Relaxed structures from a DFT study of N on S's site in HfS2 (P-3m1)

They can include metastable forms and reference structures, such as a clean host or a free molecule. Learned potentials proposed many of the starting structures, and made any amorphous part.

A periodic cell (Hf18NS35, charge -1), relaxed in r2SCAN+rVV10:
54
Lattice="10.8913 0 0 5.4457 9.4321 0 0 0 11.7602" pbc="T T T"
Hf 3.623 0.016 0.035
Hf 7.285 0.015 0.048
Hf 10.899 6.281 0.035
Hf 10.899 0.186 0.067
Hf 9.24 3.063 0.066
Hf 12.558 3.06 0.073
N 10.893 2.101 0.773
S 3.614 2.107 1.444
S 7.287 2.115 1.442
S 5.451 5.243 1.436
S 9.08 5.219 1.428
S 12.708 5.222 1.44
S 7.244 8.4 1.428
S 14.551 8.398 1.441
S 10.893 8.387 1.453
S 1.82 1.054 4.457
S 5.45 1.053 4.455
S 9.082 1.055 4.457
S 3.634 4.195 4.458
S 7.267 4.196 4.459
S 10.896 4.194 4.458
S 5.451 7.342 4.459
S 9.08 7.34 4.456
S 12.71 7.34 4.456
Hf 0.004 0.003 5.887
Hf 3.634 0.004 5.882
Hf 7.263 0.003 5.883
Hf 1.82 3.148 5.889
Hf 5.45 3.148 5.886
Hf 9.079 3.147 5.889
Hf 3.635 6.291 5.884
Hf 7.265 6.291 5.887
Hf 10.894 6.291 5.883
S 3.635 2.097 7.312
S 7.265 2.098 7.312
S 10.895 2.099 7.316
S 5.449 5.243 7.312
S 9.08 5.244 7.313
S 12.71 5.244 7.312
S 7.267 8.389 7.311
S 10.895 8.388 7.311
S 14.525 8.387 7.31
S 1.872 1.026 10.303
S 9.027 1.02 10.303
S 10.902 4.255 10.303
S 5.454 1.043 10.36
S 3.61 4.18 10.361
S 7.286 4.177 10.354
S 9.085 7.344 10.361
S 12.707 7.346 10.361
S 5.446 7.368 10.352
Hf 5.453 3.165 11.734
Hf 3.654 6.285 11.733
Hf 7.245 6.283 11.728

A periodic cell (Hf18NS35, charge +1), relaxed in r2SCAN+rVV10:
54
Lattice="10.8913 0 0 5.4457 9.4321 0 0 0 11.7602" pbc="T T T"
Hf 3.646 6.276 0.014
Hf 5.508 3.126 0.07
Hf 12.779 3.345 0.072
Hf 7.311 6.231 0.067
Hf 16.215 9.251 0.094
Hf 3.631 0.009 0.169
N 11.329 1.836 0.155
S 7.436 2.117 1.379
S 9.144 5.067 1.369
S 3.616 2.155 1.497
S 5.47 5.229 1.47
S 12.682 5.32 1.512
S 7.204 8.357 1.491
S 10.86 8.411 1.491
S 14.44 8.378 1.515
S 1.803 1.056 4.461
S 5.44 1.06 4.467
S 9.075 1.055 4.455
S 3.625 4.195 4.467
S 7.248 4.2 4.467
S 10.886 4.19 4.457
S 5.442 7.34 4.466
S 9.064 7.337 4.47
S 12.704 7.338 4.465
Hf 3.624 0.005 5.896
Hf 7.258 0.003 5.896
Hf 10.882 0.002 5.9
Hf 12.702 3.149 5.901
Hf 5.438 3.153 5.907
Hf 9.063 3.15 5.893
Hf 3.63 6.289 5.899
Hf 7.248 6.29 5.909
Hf 10.889 6.288 5.896
S 3.617 2.098 7.346
S 7.253 2.097 7.33
S 10.878 2.103 7.326
S 5.436 5.244 7.343
S 9.07 5.245 7.331
S 12.705 5.245 7.331
S 7.253 8.397 7.344
S 10.886 8.388 7.33
S 14.515 8.383 7.329
S 8.973 0.897 10.245
S 10.975 4.361 10.248
S 7.309 4.157 10.315
S 5.469 7.28 10.348
S 5.338 1.05 10.386
S 3.693 4.19 10.351
S 12.719 7.328 10.359
S 9.03 7.43 10.395
S 1.475 1.25 10.494
Hf 9.231 3.046 11.508
Hf 7.224 0.009 11.747
Hf 10.859 6.322 11.745

A periodic cell (Hf36NS71, charge -1), relaxed in r2SCAN+rVV10:
108
Lattice="10.8913 -6.2881 -5.8801 0 12.5762 -5.8801 10.8913 6.2881 5.8801" pbc="T T T"
S 10.892 -2.043 -7.352
S 9.079 1.051 -7.306
S 12.705 1.051 -7.306
S 7.262 4.191 -7.309
S 10.892 4.184 -7.301
S 14.521 4.191 -7.309
S 5.444 7.34 -7.309
S 9.079 7.339 -7.311
S 12.705 7.339 -7.311
S 16.339 7.34 -7.308
S 3.635 10.482 -7.304
S 7.254 10.486 -7.3
S 10.892 10.479 -7.309
S 14.53 10.486 -7.3
S 18.149 10.482 -7.303
Hf 10.892 -0.019 -5.872
Hf 5.454 3.133 -5.874
Hf 9.071 3.132 -5.868
Hf 12.712 3.132 -5.867
Hf 16.328 3.134 -5.873
Hf 3.625 6.302 -5.874
Hf 7.256 6.286 -5.879
Hf 10.892 6.28 -5.878
Hf 14.527 6.286 -5.879
Hf 18.158 6.302 -5.873
Hf 5.434 9.435 -5.866
Hf 9.07 9.437 -5.877
Hf 12.714 9.437 -5.877
Hf 16.35 9.435 -5.865
Hf 7.252 12.588 -5.867
Hf 14.531 12.587 -5.866
Hf 18.17 12.586 -5.869
Hf 10.892 -6.099 -5.819
Hf 9.24 -3.237 -5.82
Hf 12.546 -3.237 -5.819
N 10.892 -4.191 -5.103
S 10.892 8.383 -4.451
S 9.101 -1.075 -4.437
S 12.682 -1.074 -4.436
S 7.261 2.08 -4.448
S 10.891 2.1 -4.441
S 14.523 2.08 -4.447
S 5.444 5.239 -4.448
S 9.073 5.243 -4.446
S 12.71 5.243 -4.445
S 16.339 5.24 -4.447
S 3.617 8.392 -4.447
S 7.263 8.38 -4.444
S 14.521 8.38 -4.444
S 18.167 8.392 -4.446
S 5.449 11.526 -4.439
S 9.08 11.53 -4.445
S 12.702 11.53 -4.444
S 16.334 11.526 -4.439
S 1.804 11.561 -4.436
S 19.98 11.561 -4.435
S 1.86 1.022 -1.47
S 19.924 1.022 -1.47
S 5.446 1.046 -1.426
S 9.073 1.048 -1.428
S 12.71 1.049 -1.428
S 16.337 1.046 -1.424
S 3.601 4.175 -1.423
S 7.249 4.187 -1.424
S 10.891 4.187 -1.423
S 14.534 4.187 -1.425
S 18.183 4.175 -1.424
S 5.434 7.329 -1.425
S 9.073 7.335 -1.425
S 12.71 7.335 -1.425
S 16.349 7.329 -1.426
S 7.256 10.484 -1.424
S 10.892 10.486 -1.426
S 14.527 10.485 -1.425
S 9.078 13.639 -1.425
S 12.705 13.64 -1.426
S 10.891 16.804 -1.421
Hf 3.615 0.01 0.011
Hf 10.892 0.007 0.001
Hf 5.391 3.145 -0.009
Hf 9.063 3.142 0.007
Hf 12.721 3.142 0.007
Hf 16.394 3.147 -0.009
Hf 3.604 6.24 -0.009
Hf 18.179 6.238 -0.01
Hf 7.247 6.281 0
Hf 10.892 6.282 0.003
Hf 14.537 6.281 -0.001
Hf 9.071 9.437 0.002
Hf 12.713 9.437 0.001
Hf 10.892 12.593 -0.002
Hf 9.107 15.768 -0.008
Hf 12.677 15.769 -0.009
S 3.596 2.09 1.445
S 7.247 2.104 1.434
S 10.892 2.098 1.433
S 14.536 2.105 1.433
S 18.187 2.091 1.445
S 5.435 5.234 1.437
S 9.071 5.24 1.433
S 12.713 5.24 1.432
S 16.349 5.235 1.437
S 7.259 8.381 1.433
S 10.892 8.385 1.429
S 14.524 8.38 1.432
S 9.079 11.533 1.432
S 12.705 11.533 1.432
S 10.892 14.684 1.438

A periodic cell (Hf18NS35, charge +1), relaxed in HSE06:
54
Lattice="10.8913 0 0 5.4457 9.4321 0 0 0 11.7602" pbc="T T T"
Hf 3.648 6.276 0.018
Hf 5.515 3.128 0.067
Hf 12.779 3.348 0.091
Hf 7.312 6.222 0.066
Hf 16.214 9.253 0.112
Hf 3.63 0.008 0.165
N 11.329 1.837 0.169
S 7.446 2.119 1.367
S 9.148 5.058 1.36
S 3.624 2.155 1.493
S 5.468 5.228 1.471
S 12.68 5.33 1.518
S 7.21 8.349 1.487
S 10.86 8.41 1.491
S 14.431 8.375 1.518
S 1.801 1.057 4.462
S 5.437 1.062 4.47
S 9.074 1.055 4.456
S 3.625 4.196 4.467
S 7.247 4.201 4.47
S 10.885 4.189 4.456
S 5.441 7.34 4.468
S 9.06 7.338 4.471
S 12.703 7.339 4.464
Hf 3.621 0.007 5.894
Hf 7.257 0.004 5.893
Hf 10.881 0.002 5.898
Hf 5.438 3.155 5.908
Hf 9.064 3.15 5.89
Hf 12.701 3.151 5.899
Hf 7.246 6.289 5.91
Hf 10.887 6.288 5.891
Hf 14.519 6.29 5.898
S 3.617 2.099 7.34
S 7.255 2.097 7.328
S 10.88 2.103 7.323
S 5.433 5.246 7.342
S 9.072 5.245 7.327
S 12.701 5.246 7.327
S 7.252 8.396 7.339
S 10.884 8.388 7.321
S 14.513 8.386 7.326
S 8.979 0.887 10.246
S 10.985 4.361 10.247
S 7.31 4.155 10.31
S 5.338 1.052 10.388
S 3.69 4.187 10.359
S 5.471 7.285 10.358
S 12.723 7.326 10.363
S 9.025 7.428 10.397
S 1.466 1.256 10.499
Hf 9.238 3.043 11.496
Hf 7.223 0.009 11.748
Hf 10.859 6.323 11.747

A periodic cell (Hf18NS35, charge -1), relaxed in HSE06:
54
Lattice="10.8913 0 0 5.4457 9.4321 0 0 0 11.7602" pbc="T T T"
Hf 3.626 0.009 0.034
Hf 7.28 0.014 0.045
Hf 10.897 6.282 0.032
Hf 10.9 0.186 0.071
Hf 9.241 3.064 0.071
Hf 12.555 3.062 0.075
N 10.894 2.1 0.778
S 3.614 2.102 1.444
S 7.286 2.108 1.448
S 5.452 5.247 1.434
S 9.086 5.224 1.438
S 12.701 5.226 1.446
S 7.249 8.4 1.438
S 14.544 8.4 1.446
S 10.895 8.386 1.459
S 9.087 1.056 4.449
S 1.812 1.056 4.451
S 5.451 1.055 4.454
S 3.635 4.197 4.456
S 7.265 4.196 4.456
S 10.896 4.188 4.45
S 5.45 7.34 4.455
S 9.078 7.338 4.454
S 12.714 7.339 4.453
Hf 0.002 0.001 5.887
Hf 3.632 0.005 5.88
Hf 7.268 0.004 5.88
Hf 1.821 3.149 5.889
Hf 9.078 3.147 5.888
Hf 5.45 3.151 5.888
Hf 3.637 6.291 5.886
Hf 7.262 6.29 5.888
Hf 10.897 6.288 5.879
S 3.635 2.098 7.315
S 7.264 2.097 7.315
S 10.896 2.098 7.317
S 5.448 5.244 7.319
S 9.082 5.245 7.314
S 12.711 5.246 7.314
S 7.266 8.388 7.313
S 10.897 8.388 7.308
S 14.524 8.388 7.314
S 1.874 1.025 10.305
S 9.027 1.021 10.306
S 10.898 4.257 10.302
S 9.089 7.344 10.349
S 5.452 1.042 10.353
S 3.609 4.179 10.359
S 7.288 4.18 10.351
S 12.703 7.348 10.353
S 5.447 7.365 10.353
Hf 5.455 3.164 11.732
Hf 3.648 6.286 11.732
Hf 7.254 6.285 11.729

A periodic cell (Hf18NS35, net moment 1 μB), relaxed in HSE06:
54
Lattice="10.8913 0 0 5.4457 9.4321 0 0 0 11.7602" pbc="T T T"
Hf 3.627 0.009 0.015
Hf 7.281 0.013 0.034
Hf 10.903 6.282 0.028
Hf 10.898 0.187 0.06
Hf 9.248 3.058 0.054
Hf 12.554 3.06 0.064
N 10.896 2.099 0.764
S 3.614 2.101 1.44
S 7.287 2.111 1.438
S 5.45 5.245 1.433
S 9.082 5.221 1.429
S 12.702 5.224 1.444
S 7.252 8.401 1.431
S 14.544 8.404 1.443
S 10.892 8.387 1.45
S 1.821 1.05 4.436
S 5.451 1.052 4.443
S 9.08 1.053 4.439
S 3.638 4.196 4.443
S 7.264 4.197 4.444
S 10.893 4.193 4.438
S 5.452 7.336 4.439
S 9.079 7.337 4.44
S 12.712 7.337 4.444
Hf 0.006 0.001 5.871
Hf 3.633 0.001 5.872
Hf 7.266 0.002 5.876
Hf 1.819 3.145 5.873
Hf 5.45 3.148 5.88
Hf 9.08 3.148 5.878
Hf 3.636 6.293 5.88
Hf 7.265 6.293 5.879
Hf 10.895 6.292 5.875
S 3.634 2.098 7.307
S 7.265 2.098 7.311
S 10.896 2.097 7.306
S 5.452 5.244 7.315
S 9.078 5.244 7.311
S 12.71 5.241 7.307
S 7.265 8.389 7.309
S 10.894 8.387 7.309
S 14.529 8.39 7.308
S 1.875 1.024 10.29
S 5.456 1.045 10.344
S 9.028 1.018 10.292
S 10.902 4.258 10.29
S 9.087 7.339 10.344
S 12.708 7.343 10.344
S 3.612 4.183 10.356
S 7.285 4.18 10.354
S 5.447 7.367 10.351
Hf 5.444 3.16 11.738
Hf 3.643 6.293 11.738
Hf 7.253 6.29 11.735

A periodic cell (Hf18NS35, charge +1), relaxed in DD-RSH-CAM:
54
Lattice="10.8913 0 0 5.4457 9.4321 0 0 0 11.7602" pbc="T T T"
Hf 3.647 6.276 0.021
Hf 5.518 3.13 0.069
Hf 12.777 3.345 0.094
Hf 7.312 6.219 0.067
Hf 16.217 9.257 0.115
Hf 3.626 0.01 0.164
N 11.329 1.838 0.166
S 7.453 2.12 1.367
S 9.15 5.052 1.359
S 3.626 2.157 1.499
S 5.467 5.229 1.478
S 12.679 5.331 1.524
S 7.209 8.346 1.493
S 10.858 8.411 1.493
S 14.429 8.376 1.523
S 1.802 1.056 4.459
S 5.436 1.061 4.465
S 9.073 1.054 4.452
S 3.625 4.195 4.465
S 7.247 4.201 4.466
S 10.885 4.19 4.453
S 5.442 7.34 4.465
S 9.06 7.339 4.466
S 12.701 7.34 4.46
Hf 3.622 0.006 5.894
Hf 7.255 0.004 5.892
Hf 10.881 0.003 5.899
Hf 9.064 3.15 5.89
Hf 5.438 3.153 5.908
Hf 12.701 3.151 5.899
Hf 7.248 6.29 5.91
Hf 10.886 6.29 5.891
Hf 14.517 6.291 5.898
S 3.617 2.099 7.343
S 7.256 2.097 7.332
S 10.879 2.104 7.328
S 5.434 5.246 7.344
S 9.073 5.244 7.331
S 12.699 5.246 7.33
S 7.253 8.397 7.342
S 10.884 8.388 7.326
S 14.512 8.387 7.329
S 8.979 0.883 10.24
S 10.989 4.363 10.241
S 7.31 4.154 10.303
S 5.337 1.053 10.387
S 3.689 4.185 10.359
S 5.472 7.287 10.359
S 12.724 7.325 10.359
S 9.023 7.428 10.395
S 1.462 1.258 10.495
Hf 9.24 3.042 11.486
Hf 7.223 0.008 11.748
Hf 10.86 6.323 11.747

A periodic cell (Hf18NS35, charge -1), relaxed in DD-RSH-CAM:
54
Lattice="10.8913 0 0 5.4457 9.4321 0 0 0 11.7602" pbc="T T T"
Hf 3.623 0.016 0.035
Hf 7.284 0.015 0.048
Hf 10.899 6.281 0.034
Hf 10.899 0.186 0.067
Hf 9.24 3.063 0.066
Hf 12.558 3.06 0.073
N 10.893 2.101 0.781
S 5.451 5.244 1.444
S 9.081 5.219 1.436
S 12.707 5.223 1.447
S 7.244 8.4 1.437
S 14.551 8.398 1.45
S 3.614 2.107 1.452
S 7.288 2.115 1.451
S 10.893 8.387 1.461
S 1.82 1.054 4.449
S 5.45 1.053 4.447
S 9.082 1.054 4.449
S 10.896 4.194 4.45
S 9.08 7.34 4.447
S 12.71 7.34 4.448
S 3.634 4.194 4.451
S 7.266 4.196 4.451
S 5.45 7.341 4.45
Hf 0.004 0.003 5.887
Hf 3.634 0.004 5.882
Hf 7.263 0.003 5.883
Hf 1.82 3.148 5.889
Hf 5.45 3.148 5.887
Hf 9.079 3.147 5.889
Hf 3.635 6.291 5.884
Hf 7.265 6.291 5.887
Hf 10.894 6.291 5.882
S 3.635 2.097 7.321
S 7.266 2.098 7.321
S 10.895 2.099 7.324
S 5.45 5.244 7.321
S 9.081 5.245 7.321
S 12.709 5.244 7.32
S 7.268 8.389 7.32
S 10.896 8.388 7.318
S 14.526 8.388 7.319
S 1.872 1.026 10.294
S 9.027 1.02 10.295
S 7.285 4.177 10.347
S 10.901 4.255 10.294
S 5.446 7.368 10.344
S 5.454 1.044 10.352
S 3.61 4.18 10.353
S 9.084 7.344 10.353
S 12.707 7.346 10.352
Hf 5.453 3.165 11.735
Hf 3.654 6.285 11.733
Hf 7.244 6.283 11.728

A periodic cell (Hf18NS35, net moment 1 μB), relaxed in DD-RSH-CAM:
54
Lattice="10.8913 0 0 5.4457 9.4321 0 0 0 11.7602" pbc="T T T"
Hf 3.627 0.008 0.015
Hf 7.28 0.012 0.035
Hf 10.903 6.284 0.029
Hf 10.899 0.187 0.059
Hf 9.251 3.058 0.051
Hf 12.554 3.059 0.062
N 10.897 2.099 0.753
S 3.614 2.101 1.445
S 7.288 2.113 1.439
S 5.449 5.245 1.437
S 9.081 5.219 1.432
S 12.702 5.223 1.447
S 7.252 8.402 1.436
S 14.545 8.405 1.446
S 10.892 8.389 1.456
S 1.821 1.05 4.433
S 5.452 1.052 4.439
S 9.079 1.053 4.436
S 3.638 4.197 4.44
S 7.264 4.197 4.44
S 10.893 4.193 4.436
S 5.451 7.335 4.437
S 9.079 7.336 4.437
S 12.712 7.337 4.442
Hf 0.006 0.001 5.871
Hf 3.633 0.001 5.871
Hf 7.266 0.002 5.877
Hf 1.819 3.145 5.873
Hf 5.45 3.147 5.88
Hf 9.08 3.148 5.879
Hf 3.635 6.292 5.881
Hf 7.265 6.293 5.879
Hf 10.895 6.292 5.876
S 3.634 2.098 7.311
S 7.265 2.099 7.315
S 10.896 2.097 7.31
S 5.452 5.244 7.319
S 9.078 5.243 7.316
S 12.71 5.241 7.311
S 7.265 8.389 7.312
S 10.894 8.388 7.313
S 14.53 8.39 7.312
S 1.877 1.023 10.286
S 5.456 1.046 10.341
S 9.026 1.016 10.289
S 10.902 4.261 10.286
S 9.086 7.338 10.341
S 12.708 7.344 10.341
S 5.447 7.366 10.346
S 3.612 4.183 10.351
S 7.284 4.179 10.351
Hf 5.441 3.16 11.739
Hf 3.643 6.294 11.738
Hf 7.252 6.291 11.737
